Crystal record: Ca2Ta2Ni11Pd (I4/mmm)

Ca2Ta2Ni11Pd was modelled from CaTaPd6 (P4/mmm) by replacing 91.7% of the Pd by Ni in an ordered pattern.

The geometry is from r2SCAN (VASP, 450 eV cutoff) under symmetry constraints. Values from PBEsol (VASP), the machine-learned potential MACE-MPA-0 and N12 (VASP) follow a separate relaxation.

Computing times, on virtual CPUs of a shared AMD EPYC server
Method | k-points | One run
r2SCAN (VASP) | 6×6×6 | 3.7 min on 8 CPUs
PBEsol (VASP) | 6×6×6 | 2.3 min on 4 CPUs
N12 (VASP) | 6×6×6 | 3.2 min on 4 CPUs
MACE-MPA-0 | n/a | under 1 s on 1 CPU
One run is the wall time to compute the 16-atom cell from scratch, at fixed geometry with those k-points, plus any analysis of its bands, orbitals and charges, which differs between methods.

The properties listed below are for a state with no moment on Ni. N12 is a nonseparable gradient functional of the Minnesota family, fitted to molecules and solids. The density of states is a broadened average over interpolated bands, and can be 20% or more from the value at the Fermi level itself.

The crystal is tetragonal (I4/mmm). Its primitive cell in extended XYZ format, in Å:
16
Lattice="-3.7724 3.7724 0 -3.7724 -3.7724 0 3.7724 0 7.4042" pbc="T T T"
Ca 0 0 0
Ca -3.772 0 0
Ni -1.886 1.886 7.393
Ni -1.886 1.886 0.012
Ni -1.886 -1.886 3.702
Ni -3.722 -1.886 1.973
Ni -3.823 1.886 1.973
Ni 0.051 1.886 5.431
Ni -0.051 -1.886 5.431
Ni -5.659 0.051 1.973
Ni -1.886 -0.051 1.973
Ni 1.886 0.051 5.431
Ni -1.886 -0.051 5.431
Pd -1.886 1.886 3.702
Ta 0 0 3.702
Ta -3.772 0 3.702

Method | Formation energy (eV/atom) | Volume per atom (Å³) | Bulk modulus (GPa) | Density of states within 0.4 eV of E_F (states/eV per atom)
r2SCAN | −0.090 | 13.17 | n/a | 0.80
PBEsol | −0.149 | 12.93 | n/a | 0.86
MACE-MPA-0 | −0.137 | 13.63 | 131 | n/a
N12 | −0.150 | 13.05 | n/a | 0.79

It has no band gap in r2SCAN, and the states at the Fermi level are mainly Ni d.

At 0 K, MACE-MPA-0 finds no imaginary vibration in a supercell of 64 atoms. Its r2SCAN energy of mixing from CaTaPd6 and CaTaNi6 in the P4/mmm structure is +42 meV/atom.